Relaxed structures: SiC

In SiC, a fraction x of the Si atoms was replaced by Ge. Every composition used one cell of 24 atoms with 12 of these sites, and the atoms and the lattice relaxed.

SiC (Cmc21), relaxed in r2SCAN (VASP):
{"group": "Cmc2_1", "cell": {"a": 3.078, "b": 5.33, "c": 15.102}, "sites": [["C", "4a", 0, 0.1667, 0.292], ["C", "4a", 0, 0.1667, 0.9585], ["C", "4a", 0, 0.4999, 0.6256], ["Si", "4a", 0, 0.1667, 0.8335], ["Si", "4a", 0, 0.1668, 0.167], ["Si", "4a", 0, 0.4999, 0.5003]]}

SiC (Cmc21), relaxed in PBEsol (VASP):
{"group": "Cmc2_1", "cell": {"a": 3.081, "b": 5.335, "c": 15.114}, "sites": [["C", "4a", 0, 0.0002, 0.1256], ["C", "4a", 0, 0.3333, 0.792], ["C", "4a", 0, 0.3333, 0.4585], ["Si", "4a", 0, 0.0001, 0.0003], ["Si", "4a", 0, 0.3332, 0.667], ["Si", "4a", 0, "1/3", 0.3335]]}

Si2GeC3 (Cm), relaxed in r2SCAN (VASP):
{"group": "Cm", "cell": {"a": 31.173, "b": 3.129, "c": 5.416, "beta": 100.0}, "sites": [["C", "2a", 0.0191, 0, 0.3617], ["C", "2a", 0.0225, 0.5, 0.8453], ["C", "2a", 0.1049, 0.5, 0.2626], ["C", "2a", 0.1052, 0, 0.781], ["C", "2a", 0.1854, 0, 0.1871], ["C", "2a", 0.1869, 0.5, 0.6862], ["C", "2a", 0.2692, 0, 0.9265], ["C", "2a", 0.2724, 0.5, 0.4497], ["C", "2a", 0.3547, 0, 0.6774], ["C", "2a", 0.3553, 0.5, 0.1989], ["C", "2a", 0.4348, 0.5, 0.9336], ["C", "2a", 0.4374, 0, 0.4379], ["Ge", "2a", 0.0833, 0, 0.4177], ["Ge", "2a", 0.2498, 0, 0.2526], ["Ge", "2a", 0.3336, 0, 0.9993], ["Ge", "2a", 0.4996, 0.5, 0.9969], ["Si", "2a", 0.0842, 0.5, 0.9164], ["Si", "2a", 0.166, 0.5, 0.3327], ["Si", "2a", 0.1666, 0, 0.834], ["Si", "2a", 0.2493, 0.5, 0.7478], ["Si", "2a", 0.3339, 0.5, 0.5015], ["Si", "2a", 0.4159, 0, 0.7464], ["Si", "2a", 0.4167, 0.5, 0.2523], ["Si", "2a", 0.4994, 0, 0.5007]]}

Si2GeC3 (Cm), relaxed in PBEsol (VASP):
{"group": "Cm", "cell": {"a": 31.169, "b": 3.13, "c": 5.415, "beta": 100.0}, "sites": [["C", "2a", 0.0192, 0, 0.3612], ["C", "2a", 0.0224, 0.5, 0.8457], ["C", "2a", 0.1048, 0.5, 0.2633], ["C", "2a", 0.1051, 0, 0.7807], ["C", "2a", 0.1855, 0, 0.1874], ["C", "2a", 0.1869, 0.5, 0.6865], ["C", "2a", 0.2693, 0, 0.9272], ["C", "2a", 0.2724, 0.5, 0.4492], ["C", "2a", 0.3547, 0, 0.6776], ["C", "2a", 0.3552, 0.5, 0.1981], ["C", "2a", 0.4349, 0.5, 0.9335], ["C", "2a", 0.4374, 0, 0.4375], ["Ge", "2a", 0.0833, 0, 0.4179], ["Ge", "2a", 0.2498, 0, 0.2527], ["Ge", "2a", 0.3336, 0, 0.9991], ["Ge", "2a", 0.4996, 0.5, 0.9968], ["Si", "2a", 0.0841, 0.5, 0.9165], ["Si", "2a", 0.1661, 0.5, 0.333], ["Si", "2a", 0.1667, 0, 0.8342], ["Si", "2a", 0.2493, 0.5, 0.748], ["Si", "2a", 0.3339, 0.5, 0.5013], ["Si", "2a", 0.416, 0, 0.7462], ["Si", "2a", 0.4168, 0.5, 0.2521], ["Si", "2a", 0.4994, 0, 0.5005]]}

SiGeC2 (Cm), relaxed in r2SCAN (VASP):
{"group": "Cm", "cell": {"a": 31.438, "b": 3.154, "c": 5.458, "beta": 99.98}, "sites": [["C", "2a", 0.0206, 0.5, 0.8435], ["C", "2a", 0.0211, 0, 0.365], ["C", "2a", 0.1021, 0.5, 0.2783], ["C", "2a", 0.1058, 0, 0.7627], ["C", "2a", 0.1862, 0.5, 0.6968], ["C", "2a", 0.1882, 0, 0.178], ["C", "2a", 0.269, 0.5, 0.4269], ["C", "2a", 0.2726, 0, 0.9487], ["C", "2a", 0.3529, 0.5, 0.1773], ["C", "2a", 0.3551, 0, 0.6972], ["C", "2a", 0.436, 0.5, 0.9261], ["C", "2a", 0.4385, 0, 0.4473], ["Ge", "2a", 0.0837, 0.5, 0.9139], ["Ge", "2a", 0.1662, 0.5, 0.3332], ["Ge", "2a", 0.25, 0.5, 0.7536], ["Ge", "2a", 0.3329, 0.5, 0.4998], ["Ge", "2a", 0.4165, 0.5, 0.2498], ["Ge", "2a", 0.4998, 0.5, 0.9983], ["Si", "2a", 0.0828, 0, 0.4191], ["Si", "2a", 0.1666, 0, 0.8332], ["Si", "2a", 0.2497, 0, 0.2469], ["Si", "2a", 0.3335, 0, 0.0001], ["Si", "2a", 0.4164, 0, 0.749], ["Si", "2a", 0.5, 0, 0.5012]]}

SiGeC2 (Cm), relaxed in PBEsol (VASP):
{"group": "Cm", "cell": {"a": 31.426, "b": 3.153, "c": 5.454, "beta": 99.99}, "sites": [["C", "2a", 0.0206, 0.5, 0.8438], ["C", "2a", 0.0211, 0, 0.3642], ["C", "2a", 0.1022, 0.5, 0.2778], ["C", "2a", 0.1057, 0, 0.7629], ["C", "2a", 0.1863, 0.5, 0.6967], ["C", "2a", 0.1881, 0, 0.179], ["C", "2a", 0.269, 0.5, 0.4278], ["C", "2a", 0.2726, 0, 0.9485], ["C", "2a", 0.353, 0.5, 0.1778], ["C", "2a", 0.3551, 0, 0.6965], ["C", "2a", 0.436, 0.5, 0.9264], ["C", "2a", 0.4384, 0, 0.4465], ["Ge", "2a", 0.0837, 0.5, 0.9137], ["Ge", "2a", 0.1662, 0.5, 0.3336], ["Ge", "2a", 0.25, 0.5, 0.7541], ["Ge", "2a", 0.3329, 0.5, 0.4998], ["Ge", "2a", 0.4164, 0.5, 0.2496], ["Ge", "2a", 0.4998, 0.5, 0.998], ["Si", "2a", 0.0828, 0, 0.4188], ["Si", "2a", 0.1666, 0, 0.8334], ["Si", "2a", 0.2497, 0, 0.2474], ["Si", "2a", 0.3335, 0, 0.0002], ["Si", "2a", 0.4164, 0, 0.7488], ["Si", "2a", 0.5, 0, 0.5008]]}

SiGe3C4 (Cm), relaxed in r2SCAN (VASP):
{"group": "Cm", "cell": {"a": 31.828, "b": 3.191, "c": 5.525, "beta": 99.99}, "sites": [["C", "2a", 0.0207, 0.5, 0.8543], ["C", "2a", 0.0226, 0, 0.355], ["C", "2a", 0.1029, 0.5, 0.2791], ["C", "2a", 0.1033, 0, 0.761], ["C", "2a", 0.1871, 0.5, 0.6878], ["C", "2a", 0.189, 0, 0.1892], ["C", "2a", 0.2697, 0.5, 0.4272], ["C", "2a", 0.2704, 0, 0.9465], ["C", "2a", 0.354, 0.5, 0.1875], ["C", "2a", 0.3558, 0, 0.6887], ["C", "2a", 0.4358, 0.5, 0.9262], ["C", "2a", 0.4369, 0, 0.4456], ["Ge", "2a", 0.0004, 0.5, 0.5002], ["Ge", "2a", 0.083, 0.5, 0.9165], ["Ge", "2a", 0.1663, 0, 0.8331], ["Ge", "2a", 0.1666, 0.5, 0.3338], ["Ge", "2a", 0.2498, 0.5, 0.7509], ["Ge", "2a", 0.3333, 0.5, 0.4997], ["Ge", "2a", 0.3334, 0, 0.0003], ["Ge", "2a", 0.4164, 0.5, 0.25], ["Ge", "2a", 0.4995, 0.5, 0.9988], ["Si", "2a", 0.0832, 0, 0.4169], ["Si", "2a", 0.2499, 0, 0.2493], ["Si", "2a", 0.4164, 0, 0.7486]]}

SiGe3C4 (Cm), relaxed in PBEsol (VASP):
{"group": "Cm", "cell": {"a": 31.794, "b": 3.189, "c": 5.52, "beta": 99.99}, "sites": [["C", "2a", 0.0207, 0.5, 0.8544], ["C", "2a", 0.0225, 0, 0.3549], ["C", "2a", 0.103, 0.5, 0.2786], ["C", "2a", 0.1033, 0, 0.7614], ["C", "2a", 0.1872, 0.5, 0.6878], ["C", "2a", 0.1889, 0, 0.1892], ["C", "2a", 0.2697, 0.5, 0.4277], ["C", "2a", 0.2704, 0, 0.9461], ["C", "2a", 0.3541, 0.5, 0.1874], ["C", "2a", 0.3557, 0, 0.6886], ["C", "2a", 0.4358, 0.5, 0.9267], ["C", "2a", 0.437, 0, 0.4452], ["Ge", "2a", 0.0004, 0.5, 0.5003], ["Ge", "2a", 0.083, 0.5, 0.9164], ["Ge", "2a", 0.1664, 0, 0.8331], ["Ge", "2a", 0.1665, 0.5, 0.3338], ["Ge", "2a", 0.2498, 0.5, 0.7509], ["Ge", "2a", 0.3333, 0.5, 0.4997], ["Ge", "2a", 0.3334, 0, 0.0002], ["Ge", "2a", 0.4164, 0.5, 0.2501], ["Ge", "2a", 0.4995, 0.5, 0.9989], ["Si", "2a", 0.0832, 0, 0.4167], ["Si", "2a", 0.2499, 0, 0.2494], ["Si", "2a", 0.4164, 0, 0.7487]]}

GeC (Cmc21), relaxed in r2SCAN (VASP):
{"group": "Cmc2_1", "cell": {"a": 3.23, "b": 5.592, "c": 15.86}, "sites": [["C", "4a", 0, 0.1667, 0.9583], ["C", "4a", 0, 0.1668, 0.292], ["C", "4a", 0, 0.4998, 0.6256], ["Ge", "4a", 0, 0.1665, 0.8336], ["Ge", "4a", 0, 0.1669, 0.1672], ["Ge", "4a", 0, 0.5, 0.5002]]}

GeC (Cmc21), relaxed in PBEsol (VASP):
{"group": "Cmc2_1", "cell": {"a": 3.225, "b": 5.583, "c": 15.834}, "sites": [["C", "4a", 0, 0.1667, 0.292], ["C", "4a", 0, 0.1667, 0.9583], ["C", "4a", 0, 0.4999, 0.6256], ["Ge", "4a", 0, 0.1667, 0.8336], ["Ge", "4a", 0, 0.1668, 0.1672], ["Ge", "4a", 0, 0.4999, 0.5002]]}
